Relaxed structures: CrVS4

In CrVS4, every Cr atom was replaced by Al, Mn or Ni. Each began in the structure of CrVS4, and the atoms and the lattice relaxed within its symmetry.

AlVS4 (P-6m2), held on the lattice of CrVS4, spin-polarized, relaxed in PBE+D3(BJ) (VASP):
{"group": "P-6m2", "cell": {"a": 3.068, "c": 11.683}, "sites": [["Al", "1d", "1/3", "2/3", 0.5], ["S", "2h", "1/3", "2/3", 0.128], ["S", "2i", "2/3", "1/3", 0.3657], ["V", "1e", "2/3", "1/3", 0]]}
